Relaxed structures: SnPtS4

A uniaxial stress strained SnPtS4 along [11-20]. Positive strain is tensile. The atoms and the rest of the lattice relaxed, so that the only stress is the imposed one.

SnPtS4 (P3m1), -0.8% uniaxial strain along [11-20], relaxed in PBE+D3(BJ) (VASP):
{"group": "Cm", "cell": {"a": 6.259, "b": 3.578, "c": 10.954, "beta": 90.1}, "sites": [["Pt", "2a", 0.1653, 0.5, 0.3723], ["S", "2a", 0.0023, 0, 0.0146], ["S", "2a", 0.1672, 0.5, 0.7404], ["S", "2a", 0.3326, 0, 0.2631], ["S", "2a", 0.4979, 0.5, 0.4823], ["Sn", "2a", 0.3347, 0, 0.8773]]}

SnPtS4 (P3m1), -1.6% uniaxial strain along [11-20], relaxed in PBE+D3(BJ) (VASP):
{"group": "Cm", "cell": {"a": 6.271, "b": 3.549, "c": 10.989, "beta": 90.19}, "sites": [["Pt", "2a", 0.1638, 0.5, 0.3724], ["S", "2a", 0.0047, 0, 0.0143], ["S", "2a", 0.1678, 0.5, 0.7404], ["S", "2a", 0.3318, 0, 0.263], ["S", "2a", 0.4957, 0.5, 0.4827], ["Sn", "2a", 0.3362, 0, 0.8771]]}

SnPtS4 (P3m1), -2.4% uniaxial strain along [11-20], relaxed in PBE+D3(BJ) (VASP):
{"group": "Cm", "cell": {"a": 6.284, "b": 3.52, "c": 11.022, "beta": 90.28}, "sites": [["Pt", "2a", 0.1622, 0.5, 0.3726], ["S", "2a", 0.0072, 0, 0.0141], ["S", "2a", 0.1685, 0.5, 0.7403], ["S", "2a", 0.3309, 0, 0.2629], ["S", "2a", 0.4934, 0.5, 0.4831], ["Sn", "2a", 0.3378, 0, 0.877]]}

SnPtS4 (P3m1), -2.4% uniaxial strain along [11-20], other dimensions held, relaxed in PBE+D3(BJ) (VASP):
{"group": "Cm", "cell": {"a": 6.247, "b": 3.52, "c": 10.917, "beta": 90.0}, "sites": [["Pt", "2a", 0.1628, 0.5, 0.6276], ["S", "2a", 0.0054, 0, 0.9843], ["S", "2a", 0.1691, 0.5, 0.261], ["S", "2a", 0.3319, 0, 0.7385], ["S", "2a", 0.4936, 0.5, 0.5156], ["Sn", "2a", 0.3373, 0, 0.123]]}
